Relaxed structures from a DFT study of Ga on Si's site in Si3N4 (P31c)

They can include metastable forms and reference structures, such as a clean host or a free molecule. Learned potentials proposed many of the starting structures, and made any amorphous part.

A periodic cell (GaN48Si35, charge +1, net moment 2 μB), relaxed in HSE06:
84
Lattice="3.8763 -6.7139 5.6197 -7.7525 0 5.6197 -3.8763 -6.7139 -5.6197" pbc="T T T"
N -3.88 -6.719 -3.934
N -2.677 -8.856 -2.61
N -6.328 -6.693 -2.582
N -2.628 -4.612 -2.582
N -1.638 -11.126 -1.303
N -5.065 -9.321 -1.301
N -8.794 -6.419 -1.284
N -1.037 -6.402 -1.277
N -1.164 -2.612 -1.272
Si -3.566 -8.457 -1.173
N -5.547 -4.434 -1.249
Si -5.523 -6.152 -1.141
Si -2.57 -5.585 -1.147
N -3.879 -6.735 -1.046
Si -0.155 -7.229 -0.059
Si -1.374 -10.03 0.011
Si -6.192 -9.604 -0.015
Si -8.013 -7.279 -0.007
Si -5.241 -3.248 -0.02
Si -2.312 -2.869 -0.007
N -2.657 -8.944 0.142
N -6.375 -6.751 0.219
N -2.677 -4.563 0.227
N -1.166 -10.838 1.542
N -5.57 -9.037 1.529
N -8.804 -7.012 1.528
N -0.897 -6.931 1.491
N -5.052 -4.02 1.535
N -1.691 -2.307 1.524
Si -10.322 -7.842 1.635
Si -5.611 -7.318 1.646
Si -3.596 -4.906 1.648
Si -1.636 -0.574 1.649
Si 0.312 -11.733 1.651
Ga -2.565 -7.878 1.653
N -3.991 -6.619 1.665
N -3.878 -11.205 2.512
N -7.763 -4.462 2.499
N 0.017 -4.458 2.508
Si -4.1 -12.885 2.816
Si -2.3 -10.582 2.842
Si -5.22 -10.165 2.813
Si -8.012 -6.138 2.795
Si -6.201 -3.796 2.806
Si 1.606 -3.816 2.802
Si -9.109 -3.434 2.826
Si -1.345 -3.422 2.796
Si -0.154 -6.127 2.851
N -6.506 -11.318 3.019
N -6.382 -6.698 3.032
N 1.46 -6.687 3.02
N -2.612 -4.596 3.007
N -6.559 -2.121 3.034
N -2.623 -8.937 3.143
N -5.064 -9.332 4.348
N -3.864 -6.721 4.312
N -1.006 -6.399 4.335
N -5.562 -4.396 4.318
Si -6.434 -12.302 4.448
Si -5.498 -6.12 4.405
Si -2.537 -5.587 4.424
Si -3.565 -8.451 4.459
Si 2.272 -6.142 4.455
Si -7.441 -1.701 4.457
N -0.005 -8.942 5.295
N -3.888 -2.245 5.308
N -7.758 -8.942 5.398
Si -6.161 -9.62 5.65
Si -0.215 -7.262 5.623
Si -5.231 -3.279 5.609
N -6.548 -11.296 5.843
N -6.268 -6.746 5.795
N 1.43 -6.737 5.832
N -2.675 -4.584 5.811
N -6.506 -2.118 5.834
N -2.647 -8.816 5.856
N -5.031 -4.103 7.134
N -5.557 -9.026 7.164
Si -5.483 -7.292 7.245
N -1.018 -7.022 7.151
N -3.861 -6.709 7.221
Si -3.553 -5.009 7.248
Si -2.548 -7.831 7.269
N -3.863 -6.717 10.085

A periodic cell (GaN48Si35, charge -1), relaxed in HSE06:
84
Lattice="3.8763 -6.7139 5.6197 -7.7525 0 5.6197 -3.8763 -6.7139 -5.6197" pbc="T T T"
N -3.881 -6.718 -3.979
N -2.67 -8.855 -2.619
N -6.332 -6.695 -2.595
N -2.625 -4.611 -2.595
N -1.634 -11.126 -1.297
N -5.07 -9.309 -1.301
N -8.793 -6.418 -1.285
N -1.034 -6.408 -1.273
N -5.548 -4.433 -1.252
N -1.167 -2.616 -1.277
Si -3.56 -8.441 -1.184
N -3.872 -6.734 -1.168
Si -5.502 -6.159 -1.159
Si -2.567 -5.6 -1.159
Si -1.357 -9.995 -0.003
Si -6.182 -9.595 -0.004
Si -7.997 -7.274 -0.005
Si -0.194 -7.253 0.004
Si -5.235 -3.262 -0.006
Si -2.32 -2.886 -0.007
N -2.663 -8.935 0.139
N -6.365 -6.751 0.204
N -2.692 -4.565 0.21
N -1.162 -10.822 1.538
N -5.57 -9.022 1.532
N -8.796 -7.012 1.526
N -0.912 -6.945 1.507
N -5.042 -4.028 1.543
N -1.691 -2.313 1.519
Si 0.308 -11.729 1.642
Si -10.319 -7.84 1.633
Si -5.54 -7.275 1.639
N -3.997 -6.614 1.647
Si -3.597 -4.985 1.644
Si -1.635 -0.579 1.638
Ga -2.567 -7.821 1.661
N -3.875 -11.199 2.51
N -7.757 -4.473 2.504
N 0.015 -4.45 2.529
Si -4.099 -12.877 2.811
Si -2.296 -10.555 2.84
Si -5.212 -10.145 2.812
Si -7.997 -6.159 2.816
Si -0.191 -6.145 2.8
Si -6.189 -3.815 2.811
Si 1.591 -3.824 2.814
Si -9.107 -3.441 2.813
Si -1.353 -3.435 2.805
N -6.494 -11.314 3.02
N -6.368 -6.699 3.032
N 1.452 -6.674 3.024
N -2.625 -4.595 3.017
N -6.554 -2.132 3.041
N -2.638 -8.926 3.153
N -1.012 -6.391 4.335
N -5.562 -4.407 4.332
Si -6.437 -12.299 4.45
N -5.052 -9.332 4.352
N -3.86 -6.724 4.45
Si -5.49 -6.147 4.426
Si 2.264 -6.133 4.448
Si -2.552 -5.594 4.435
Si -3.561 -8.436 4.476
Si -7.444 -1.703 4.458
N -7.756 -8.95 5.319
N -0.008 -8.94 5.295
N -3.887 -2.243 5.31
Si -6.193 -9.595 5.626
Si -0.223 -7.257 5.609
Si -5.225 -3.286 5.614
N -6.548 -11.289 5.838
N -6.286 -6.755 5.811
N 1.425 -6.739 5.828
N -2.669 -4.574 5.825
N -6.503 -2.123 5.831
N -2.645 -8.835 5.874
N -1.022 -7.021 7.15
N -5.031 -4.102 7.143
N -5.565 -9.027 7.16
Si -2.553 -7.837 7.274
Si -5.496 -7.29 7.256
N -3.863 -6.711 7.271
Si -3.552 -5.011 7.255
N -3.865 -6.718 10.084

A periodic cell (GaN48Si35, charge -2, net moment 1 μB), relaxed in HSE06:
84
Lattice="3.8763 -6.7139 5.6197 -7.7525 0 5.6197 -3.8763 -6.7139 -5.6197" pbc="T T T"
N -3.892 -6.741 -3.97
N -2.673 -8.865 -2.609
N -6.345 -6.685 -2.586
N -2.631 -4.629 -2.59
N -1.641 -11.129 -1.294
N -5.086 -9.318 -1.318
N -8.785 -6.397 -1.277
N -1.039 -6.424 -1.275
N -1.174 -2.616 -1.273
Si -3.572 -8.457 -1.172
N -3.874 -6.752 -1.174
Si -2.574 -5.615 -1.152
N -5.534 -4.463 -1.23
Si -5.51 -6.184 -1.124
Si -6.247 -9.607 -0.06
Si -1.369 -10.008 0.013
Si -7.987 -7.277 -0.009
Si -0.205 -7.263 0.014
Si -5.267 -3.239 -0.023
Si -2.33 -2.883 -0.006
N -2.685 -8.958 0.159
N -6.356 -6.787 0.234
N -2.687 -4.562 0.204
N -1.162 -10.857 1.538
N -5.702 -9.072 1.475
N -8.804 -7.034 1.523
N -0.928 -6.941 1.507
N -5.05 -4.014 1.536
N -1.703 -2.314 1.519
Si 0.301 -11.758 1.649
Si -10.329 -7.856 1.635
N -3.985 -6.615 1.596
Si -3.612 -4.988 1.623
Ga -2.584 -7.855 1.706
Si -5.496 -7.366 1.704
Si -1.651 -0.581 1.652
N -3.849 -11.151 2.519
N -7.771 -4.482 2.503
N 0.015 -4.453 2.519
Si -4.108 -12.831 2.812
Si -5.182 -10.054 2.814
Si -7.997 -6.176 2.811
Si -0.2 -6.148 2.796
Si -6.2 -3.815 2.799
Si 1.591 -3.829 2.813
Si -9.119 -3.451 2.825
Si -1.359 -3.446 2.792
Si -2.253 -10.557 2.865
N -6.471 -11.306 3.006
N -6.38 -6.717 3.044
N 1.446 -6.669 3.028
N -2.635 -4.6 2.999
N -6.569 -2.131 3.028
N -2.404 -8.921 3.234
N -1.013 -6.376 4.335
N -5.592 -4.417 4.326
Si -6.432 -12.283 4.435
N -5.06 -9.415 4.44
Si -3.605 -8.453 4.369
N -3.874 -6.724 4.431
Si -5.502 -6.158 4.426
Si -2.572 -5.607 4.416
Si -7.451 -1.699 4.448
Si 2.26 -6.136 4.452
N -3.94 -2.244 5.232
N -7.767 -8.964 5.346
N -0.014 -8.933 5.309
Si -0.237 -7.249 5.612
Si -5.252 -3.291 5.599
Si -6.209 -9.627 5.672
N -2.674 -8.816 5.849
N -6.297 -6.76 5.819
N 1.419 -6.74 5.833
N -2.711 -4.581 5.786
N -6.533 -2.135 5.833
N -6.57 -11.317 5.853
N -5.032 -4.09 7.138
N -5.595 -9.029 7.196
Si -2.57 -7.832 7.249
N -1.033 -6.997 7.151
Si -5.502 -7.291 7.26
N -3.876 -6.701 7.272
Si -3.542 -4.998 7.252
N -3.866 -6.714 10.081

A periodic cell (GaN48Si35, charge -3), relaxed in HSE06:
84
Lattice="3.8763 -6.7139 5.6197 -7.7525 0 5.6197 -3.8763 -6.7139 -5.6197" pbc="T T T"
N -3.83 -6.7 -3.98
N -2.632 -8.818 -2.627
N -6.234 -6.671 -2.584
N -2.585 -4.592 -2.605
N -1.62 -11.106 -1.311
N -5.035 -9.304 -1.306
N -8.74 -6.383 -1.264
N -1.001 -6.387 -1.288
N -5.493 -4.433 -1.275
N -1.134 -2.586 -1.296
Si -3.536 -8.432 -1.193
N -3.819 -6.724 -1.172
Si -2.531 -5.575 -1.159
Si -5.438 -6.146 -1.147
Si -1.339 -9.981 -0.013
Si -6.164 -9.624 -0.035
Si -7.956 -7.266 -0.006
Si -0.176 -7.23 0.001
Si -5.219 -3.275 0.001
Si -2.281 -2.88 -0.009
N -2.637 -8.92 0.134
N -6.327 -6.742 0.198
N -2.659 -4.556 0.201
N -1.134 -10.816 1.525
N -5.548 -9.028 1.512
N -8.76 -6.998 1.518
N -0.886 -6.938 1.511
N -5.006 -4.043 1.531
N -1.646 -2.304 1.516
Si 0.343 -11.714 1.642
Si -10.283 -7.828 1.604
Si -5.504 -7.274 1.631
N -3.973 -6.608 1.616
Si -1.575 -0.587 1.635
Ga -2.548 -7.797 1.667
Si -3.533 -4.971 1.703
N -3.848 -11.227 2.506
N -7.729 -4.446 2.483
N 0.038 -4.409 2.495
Si -4.012 -12.917 2.841
Si -2.273 -10.567 2.829
Si -5.195 -10.167 2.781
Si -7.963 -6.127 2.802
Si -0.192 -6.085 2.8
Si 1.591 -3.787 2.804
Si -6.164 -3.712 2.759
Si -1.393 -3.476 2.814
Si -9.066 -3.405 2.794
N -6.546 -2.044 2.924
N -6.489 -11.299 3.035
N -6.356 -6.7 3.012
N 1.457 -6.639 3.007
N -2.593 -4.61 3.028
N -2.64 -8.945 3.122
N -5.068 -9.376 4.322
N -5.566 -4.376 4.302
Si -6.398 -12.289 4.446
N -3.901 -6.807 4.407
N -0.858 -6.358 4.361
Si -5.464 -6.125 4.39
Si 2.296 -6.121 4.42
Si -7.385 -1.668 4.358
Si -3.581 -8.505 4.458
Si -2.432 -6.058 5.028
N 0.019 -8.955 5.282
N -7.744 -8.933 5.307
N -3.856 -2.229 5.291
Si -6.186 -9.589 5.612
Si -0.128 -7.269 5.631
Si -5.209 -3.262 5.576
N -6.528 -11.279 5.836
N -6.282 -6.722 5.787
N 1.519 -6.747 5.817
N -6.471 -2.079 5.781
N -2.716 -8.991 5.859
N -2.68 -4.557 5.888
Si -2.48 -7.588 6.915
N -5.573 -9.003 7.139
N -5.034 -4.026 7.14
Si -5.5 -7.26 7.244
N -0.791 -7.165 7.247
N -3.921 -6.642 7.326
Si -3.59 -4.959 7.296
N -3.829 -6.687 10.078

A periodic cell (GaN48Si35, net moment 1 μB), relaxed in HSE06:
84
Lattice="3.8763 -6.7139 5.6197 -7.7525 0 5.6197 -3.8763 -6.7139 -5.6197" pbc="T T T"
N -3.88 -6.717 -3.931
N -2.673 -8.847 -2.602
N -6.328 -6.694 -2.58
N -2.624 -4.615 -2.58
N -1.629 -11.127 -1.296
N -5.07 -9.308 -1.298
N -8.793 -6.417 -1.284
N -1.029 -6.407 -1.273
N -5.549 -4.432 -1.252
N -1.164 -2.612 -1.276
Si -3.558 -8.46 -1.16
Si -5.517 -6.15 -1.143
Si -2.548 -5.589 -1.141
N -3.872 -6.732 -1.044
Si -1.348 -10.005 -0.003
Si -6.192 -9.604 -0.014
Si -8.011 -7.277 -0.006
Si -0.184 -7.255 -0.002
Si -5.239 -3.249 -0.019
Si -2.315 -2.865 -0.009
N -2.659 -8.948 0.157
N -6.372 -6.752 0.216
N -2.684 -4.553 0.22
N -1.156 -10.826 1.541
N -5.573 -9.036 1.529
N -8.798 -7.014 1.528
N -0.905 -6.931 1.5
N -5.049 -4.023 1.537
N -1.691 -2.306 1.522
Si -10.32 -7.841 1.644
Si -5.594 -7.314 1.642
N -3.982 -6.625 1.649
Si -3.587 -4.916 1.646
Si -1.636 -0.574 1.648
Si 0.313 -11.728 1.653
Ga -2.503 -7.859 1.667
N -3.875 -11.206 2.506
N -7.761 -4.467 2.5
N 0.023 -4.446 2.529
Si -4.1 -12.883 2.812
Si -2.297 -10.57 2.833
Si -5.215 -10.163 2.814
Si -8.008 -6.148 2.809
Si -0.176 -6.139 2.796
Si -6.198 -3.803 2.809
Si 1.597 -3.818 2.82
Si -9.11 -3.435 2.816
Si -1.334 -3.425 2.8
N -6.499 -11.323 3.018
N -6.37 -6.692 3.026
N 1.461 -6.674 3.02
N -2.619 -4.584 3.014
N -6.555 -2.124 3.036
N -2.636 -8.937 3.148
N -5.056 -9.338 4.347
N -3.865 -6.722 4.33
N -1.007 -6.391 4.327
N -5.566 -4.399 4.327
Si -5.505 -6.13 4.418
Si 2.266 -6.133 4.448
Si -2.535 -5.588 4.423
Si -6.437 -12.3 4.453
Si -3.568 -8.454 4.463
Si -7.441 -1.7 4.459
N -7.754 -8.951 5.321
N -0.008 -8.935 5.293
N -3.89 -2.244 5.308
Si -6.193 -9.601 5.627
Si -0.217 -7.25 5.61
Si -5.233 -3.281 5.616
N -6.548 -11.293 5.844
N -6.275 -6.758 5.8
N 1.432 -6.737 5.832
N -2.679 -4.583 5.812
N -6.507 -2.116 5.837
N -2.648 -8.822 5.861
N -1.019 -7.022 7.148
N -5.031 -4.095 7.144
N -5.568 -9.029 7.158
N -3.864 -6.71 7.229
Si -2.551 -7.832 7.269
Si -5.496 -7.295 7.251
Si -3.557 -5.008 7.251
N -3.865 -6.718 10.088

A periodic cell (GaN48Si35, charge +1, net moment 2 μB), relaxed in DD-RSH-CAM:
84
Lattice="3.8763 -6.7139 5.6197 -7.7525 0 5.6197 -3.8763 -6.7139 -5.6197" pbc="T T T"
N -3.88 -6.721 -3.942
N -2.691 -8.853 -2.621
N -6.324 -6.681 -2.588
N -2.619 -4.619 -2.588
N -1.641 -11.13 -1.303
N -5.067 -9.32 -1.297
N -8.794 -6.42 -1.279
N -1.035 -6.404 -1.271
N -1.166 -2.612 -1.271
Si -3.566 -8.455 -1.18
N -5.545 -4.43 -1.247
N -3.879 -6.735 -1.051
Si -5.52 -6.149 -1.145
Si -2.571 -5.589 -1.15
Si -0.145 -7.266 -0.083
Si -1.358 -10.024 0.004
Si -6.192 -9.606 -0.011
Si -8.013 -7.28 -0.005
Si -5.24 -3.246 -0.015
Si -2.311 -2.868 -0.003
N -2.648 -8.943 0.125
N -6.372 -6.758 0.21
N -2.68 -4.563 0.223
N -1.166 -10.837 1.541
N -5.568 -9.037 1.534
N -8.799 -7.011 1.531
N -0.907 -6.92 1.492
N -5.053 -4.017 1.541
N -1.69 -2.308 1.526
Si 0.309 -11.735 1.649
Ga -2.598 -7.899 1.644
Si -10.32 -7.84 1.631
Si -5.628 -7.319 1.643
Si -3.595 -4.893 1.646
Si -1.634 -0.574 1.647
N -4.001 -6.614 1.653
N -3.877 -11.206 2.528
N -7.761 -4.463 2.516
N 0.017 -4.45 2.521
Si -4.101 -12.883 2.822
Si -2.298 -10.584 2.843
Si -5.22 -10.17 2.82
Si -8.011 -6.136 2.8
Si -6.201 -3.796 2.814
Si 1.605 -3.811 2.807
Si -9.106 -3.432 2.825
Si -1.343 -3.419 2.801
Si -0.146 -6.099 2.875
N -6.499 -11.328 3.015
N -6.379 -6.691 3.031
N 1.454 -6.682 3.015
N -2.603 -4.607 3.001
N -6.567 -2.123 3.029
N -2.626 -8.941 3.142
N -5.056 -9.336 4.349
N -3.864 -6.724 4.31
N -1.004 -6.391 4.342
N -5.56 -4.399 4.323
Si -6.436 -12.304 4.449
Si -5.495 -6.124 4.409
Si -2.545 -5.589 4.424
Si -3.564 -8.452 4.46
Si 2.272 -6.141 4.454
Si -7.442 -1.699 4.453
N -0.004 -8.942 5.309
N -3.886 -2.245 5.325
N -7.752 -8.952 5.393
Si -6.17 -9.615 5.643
Si -0.214 -7.264 5.629
Si -5.229 -3.279 5.612
N -6.56 -11.293 5.839
N -6.27 -6.761 5.793
N 1.433 -6.749 5.827
N -2.687 -4.583 5.806
N -6.497 -2.108 5.824
N -2.635 -8.805 5.851
N -5.032 -4.098 7.139
N -5.556 -9.028 7.162
Si -5.48 -7.295 7.245
N -1.017 -7.02 7.155
N -3.862 -6.707 7.225
Si -3.556 -5.008 7.249
Si -2.548 -7.829 7.269
N -3.866 -6.717 10.082

A periodic cell (GaN48Si35, charge -1), relaxed in DD-RSH-CAM:
84
Lattice="3.8763 -6.7139 5.6197 -7.7525 0 5.6197 -3.8763 -6.7139 -5.6197" pbc="T T T"
N -3.882 -6.718 -3.985
N -2.679 -8.857 -2.629
N -6.329 -6.687 -2.602
N -2.62 -4.617 -2.602
N -1.635 -11.126 -1.296
N -5.071 -9.311 -1.297
N -8.791 -6.42 -1.281
N -1.032 -6.409 -1.27
N -1.169 -2.616 -1.273
Si -3.561 -8.441 -1.19
N -3.872 -6.734 -1.173
Si -5.501 -6.158 -1.163
Si -2.567 -5.601 -1.163
N -5.547 -4.431 -1.248
Si -1.355 -9.994 -0.003
Si -6.184 -9.595 0.001
Si -7.995 -7.275 -0.001
Si -0.191 -7.253 0.009
Si -5.234 -3.261 0
Si -2.322 -2.886 -0.002
N -2.653 -8.928 0.126
N -6.361 -6.759 0.197
N -2.701 -4.564 0.203
N -1.167 -10.821 1.54
N -5.569 -9.022 1.536
N -8.794 -7.01 1.529
N -0.904 -6.94 1.51
N -5.046 -4.029 1.548
N -1.691 -2.316 1.523
Si 0.304 -11.729 1.639
Si -10.319 -7.837 1.628
Si -5.539 -7.274 1.636
N -3.999 -6.611 1.642
Si -3.6 -4.984 1.641
Si -1.634 -0.581 1.635
Ga -2.565 -7.82 1.658
N -3.877 -11.2 2.523
N -7.758 -4.472 2.517
N 0.015 -4.45 2.54
Si -4.098 -12.876 2.816
Si -2.3 -10.557 2.846
Si -5.212 -10.147 2.817
Si -7.996 -6.156 2.821
Si -0.187 -6.142 2.803
Si -6.192 -3.814 2.816
Si 1.588 -3.825 2.816
Si -9.106 -3.442 2.817
Si -1.352 -3.437 2.809
N -6.489 -11.321 3.014
N -6.365 -6.688 3.026
N 1.457 -6.666 3.017
N -2.619 -4.603 3.011
N -6.563 -2.133 3.034
N -2.652 -8.932 3.15
N -1.01 -6.395 4.337
N -5.56 -4.404 4.336
Si -6.436 -12.301 4.447
N -5.056 -9.334 4.356
N -3.86 -6.725 4.446
Si -5.489 -6.145 4.424
Si 2.265 -6.133 4.445
Si -2.551 -5.596 4.432
Si -3.564 -8.438 4.476
Si -7.446 -1.703 4.454
N -7.756 -8.949 5.332
N -0.008 -8.941 5.309
N -3.886 -2.242 5.323
Si -6.196 -9.595 5.63
Si -0.222 -7.259 5.613
Si -5.223 -3.283 5.618
N -6.558 -11.287 5.832
N -6.281 -6.763 5.805
N 1.428 -6.748 5.822
N -2.678 -4.573 5.818
N -6.497 -2.115 5.823
N -2.637 -8.828 5.868
N -5.033 -4.101 7.146
N -5.564 -9.029 7.163
N -1.02 -7.018 7.153
Si -2.552 -7.835 7.271
Si -5.494 -7.291 7.252
N -3.862 -6.711 7.266
Si -3.554 -5.011 7.252
N -3.866 -6.718 10.078

A periodic cell (GaN48Si35, charge -2, net moment 1 μB), relaxed in DD-RSH-CAM:
84
Lattice="3.8763 -6.7139 5.6197 -7.7525 0 5.6197 -3.8763 -6.7139 -5.6197" pbc="T T T"
N -3.891 -6.74 -3.976
N -2.683 -8.864 -2.619
N -6.338 -6.679 -2.592
N -2.627 -4.636 -2.594
N -1.641 -11.128 -1.293
N -5.084 -9.32 -1.315
N -8.786 -6.399 -1.278
N -1.039 -6.423 -1.271
N -1.177 -2.616 -1.27
Si -3.57 -8.457 -1.176
N -3.876 -6.753 -1.178
Si -2.576 -5.616 -1.153
N -5.538 -4.464 -1.227
Si -5.51 -6.184 -1.124
Si -6.246 -9.609 -0.056
Si -1.368 -10.007 0.014
Si -7.986 -7.277 -0.007
Si -0.203 -7.263 0.018
Si -5.269 -3.24 -0.018
Si -2.333 -2.881 -0.002
N -2.672 -8.947 0.148
N -6.352 -6.799 0.231
N -2.699 -4.557 0.196
N -1.166 -10.855 1.541
N -5.698 -9.074 1.476
N -8.801 -7.029 1.525
N -0.922 -6.941 1.509
N -5.054 -4.015 1.537
N -1.701 -2.317 1.523
Si 0.297 -11.756 1.647
Si -10.327 -7.853 1.631
N -3.987 -6.609 1.593
Si -3.614 -4.987 1.62
Si -1.649 -0.582 1.646
Ga -2.584 -7.851 1.703
Si -5.491 -7.366 1.706
N -3.855 -11.158 2.534
N -7.773 -4.479 2.519
N 0.015 -4.455 2.533
Si -4.104 -12.836 2.813
Si -5.18 -10.053 2.818
Si -7.998 -6.171 2.817
Si -0.198 -6.148 2.797
Si -6.202 -3.816 2.802
Si 1.587 -3.827 2.816
Si -9.121 -3.45 2.829
Si -1.357 -3.448 2.797
Si -2.26 -10.559 2.87
N -6.462 -11.312 2.999
N -6.379 -6.704 3.036
N 1.45 -6.659 3.02
N -2.628 -4.606 2.992
N -6.58 -2.134 3.023
N -2.422 -8.928 3.227
N -1.011 -6.38 4.337
N -5.59 -4.413 4.329
Si -6.433 -12.286 4.432
N -5.061 -9.418 4.445
Si -3.608 -8.45 4.364
N -3.872 -6.721 4.431
Si -5.499 -6.156 4.42
Si 2.262 -6.134 4.447
Si -2.569 -5.607 4.413
Si -7.453 -1.699 4.447
N -0.017 -8.935 5.324
N -3.937 -2.244 5.251
N -7.765 -8.964 5.361
Si -0.235 -7.252 5.616
Si -5.249 -3.29 5.604
Si -6.21 -9.629 5.676
N -6.583 -11.316 5.846
N -2.669 -8.808 5.84
N -6.292 -6.769 5.808
N 1.423 -6.749 5.824
N -2.718 -4.582 5.783
N -6.523 -2.126 5.826
N -5.033 -4.09 7.143
N -5.594 -9.029 7.198
Si -2.571 -7.834 7.246
N -1.034 -7 7.153
Si -5.502 -7.291 7.255
N -3.876 -6.703 7.266
Si -3.543 -5.001 7.251
N -3.866 -6.715 10.076

A periodic cell (GaN48Si35, charge -3), relaxed in DD-RSH-CAM:
84
Lattice="3.8763 -6.7139 5.6197 -7.7525 0 5.6197 -3.8763 -6.7139 -5.6197" pbc="T T T"
N -3.828 -6.699 -3.985
N -2.644 -8.822 -2.636
N -6.232 -6.663 -2.592
N -2.579 -4.599 -2.613
N -1.619 -11.105 -1.308
N -5.037 -9.307 -1.301
N -8.739 -6.389 -1.263
N -1 -6.389 -1.286
N -5.496 -4.432 -1.273
N -1.134 -2.588 -1.296
Si -3.537 -8.433 -1.199
N -3.821 -6.724 -1.18
Si -5.439 -6.146 -1.152
Si -2.532 -5.578 -1.165
Si -1.337 -9.98 -0.013
Si -6.165 -9.623 -0.028
Si -7.955 -7.269 -0.003
Si -0.176 -7.231 0.006
Si -5.218 -3.273 0.003
Si -2.28 -2.88 -0.007
N -2.625 -8.91 0.118
N -6.324 -6.753 0.19
N -2.672 -4.553 0.187
N -1.137 -10.816 1.527
N -5.546 -9.028 1.517
N -8.758 -6.997 1.52
N -0.879 -6.933 1.515
N -5.013 -4.043 1.529
N -1.64 -2.302 1.514
Si 0.341 -11.714 1.637
Si -10.283 -7.826 1.602
Si -5.503 -7.271 1.629
N -3.978 -6.603 1.612
Si -1.571 -0.585 1.63
Ga -2.549 -7.794 1.665
Si -3.538 -4.968 1.69
N -3.849 -11.229 2.52
N -7.729 -4.446 2.497
N 0.038 -4.411 2.515
Si -4.013 -12.916 2.841
Si -2.278 -10.569 2.833
Si -5.193 -10.168 2.788
Si -7.961 -6.126 2.806
Si -0.191 -6.086 2.807
Si 1.589 -3.789 2.808
Si -6.165 -3.717 2.765
Si -1.389 -3.472 2.814
Si -9.065 -3.408 2.796
N -6.553 -2.053 2.927
N -6.481 -11.307 3.029
N -6.352 -6.688 3.007
N 1.459 -6.631 3.005
N -2.59 -4.601 3
N -2.658 -8.952 3.116
N -5.069 -9.379 4.328
N -5.563 -4.376 4.307
Si -6.397 -12.292 4.443
N -3.899 -6.809 4.411
N -0.865 -6.372 4.364
Si -5.461 -6.126 4.391
Si 2.3 -6.12 4.418
Si -7.386 -1.669 4.359
Si -3.584 -8.506 4.455
Si -2.433 -6.061 5.04
N 0.022 -8.955 5.299
N -7.742 -8.933 5.322
N -3.856 -2.23 5.308
Si -6.187 -9.589 5.617
Si -0.122 -7.27 5.634
Si -5.207 -3.262 5.582
N -6.539 -11.277 5.828
N -2.702 -8.974 5.848
N 1.523 -6.755 5.811
N -6.28 -6.733 5.782
N -6.462 -2.073 5.778
N -2.689 -4.554 5.886
Si -2.483 -7.581 6.915
N -5.571 -9.004 7.141
N -5.035 -4.028 7.145
Si -5.502 -7.259 7.244
N -0.795 -7.149 7.242
N -3.926 -6.641 7.324
Si -3.591 -4.96 7.296
N -3.828 -6.688 10.073

A periodic cell (GaN48Si35, net moment 1 μB), relaxed in DD-RSH-CAM:
84
Lattice="3.8763 -6.7139 5.6197 -7.7525 0 5.6197 -3.8763 -6.7139 -5.6197" pbc="T T T"
N -3.879 -6.716 -3.94
N -2.685 -8.848 -2.611
N -6.323 -6.684 -2.588
N -2.619 -4.624 -2.585
N -1.63 -11.126 -1.295
N -5.065 -9.31 -1.295
N -8.793 -6.42 -1.282
N -1.029 -6.405 -1.271
N -1.165 -2.612 -1.276
Si -3.556 -8.454 -1.163
N -5.551 -4.434 -1.249
Si -5.515 -6.152 -1.145
Si -2.553 -5.593 -1.141
N -3.874 -6.731 -1.042
Si -1.344 -10.006 -0.001
Si -6.191 -9.607 -0.015
Si -8.011 -7.28 -0.004
Si -0.182 -7.254 0.001
Si -5.242 -3.247 -0.018
Si -2.314 -2.86 -0.006
N -2.645 -8.941 0.144
N -6.369 -6.763 0.212
N -2.696 -4.546 0.214
N -1.16 -10.826 1.545
N -5.576 -9.041 1.532
N -8.796 -7.013 1.531
N -0.895 -6.926 1.503
N -5.051 -4.021 1.537
N -1.69 -2.307 1.527
Si 0.311 -11.728 1.649
Si -10.32 -7.84 1.639
Si -5.608 -7.321 1.643
N -3.984 -6.622 1.647
Si -3.586 -4.9 1.645
Si -1.633 -0.574 1.642
Ga -2.489 -7.868 1.666
N -3.878 -11.211 2.523
N -7.763 -4.465 2.516
N 0.025 -4.446 2.543
Si -4.1 -12.885 2.816
Si -2.302 -10.574 2.84
Si -5.212 -10.164 2.822
Si -8.01 -6.144 2.814
Si -0.175 -6.135 2.8
Si -6.2 -3.804 2.812
Si 1.597 -3.817 2.821
Si -9.113 -3.437 2.817
Si -1.33 -3.425 2.805
N -6.491 -11.329 3.01
N -6.368 -6.681 3.02
N 1.464 -6.661 3.014
N -2.614 -4.588 3.008
N -6.567 -2.128 3.03
N -2.65 -8.945 3.144
N -3.864 -6.721 4.316
N -1.006 -6.392 4.331
N -5.565 -4.398 4.328
Si -6.438 -12.302 4.448
N -5.058 -9.339 4.354
Si -5.5 -6.131 4.416
Si 2.268 -6.131 4.445
Si -2.537 -5.59 4.419
Si -3.57 -8.451 4.458
Si -7.443 -1.698 4.455
N -7.752 -8.95 5.337
N -0.009 -8.936 5.31
N -3.888 -2.246 5.324
Si -6.195 -9.603 5.633
Si -0.217 -7.252 5.614
Si -5.231 -3.281 5.62
N -6.558 -11.293 5.836
N -6.271 -6.767 5.792
N 1.434 -6.746 5.824
N -2.688 -4.582 5.807
N -6.497 -2.107 5.828
N -2.643 -8.811 5.854
N -5.031 -4.096 7.146
N -5.567 -9.028 7.161
Si -5.495 -7.292 7.249
N -1.019 -7.023 7.151
N -3.865 -6.712 7.227
Si -3.558 -5.013 7.249
Si -2.553 -7.831 7.267
N -3.865 -6.718 10.082
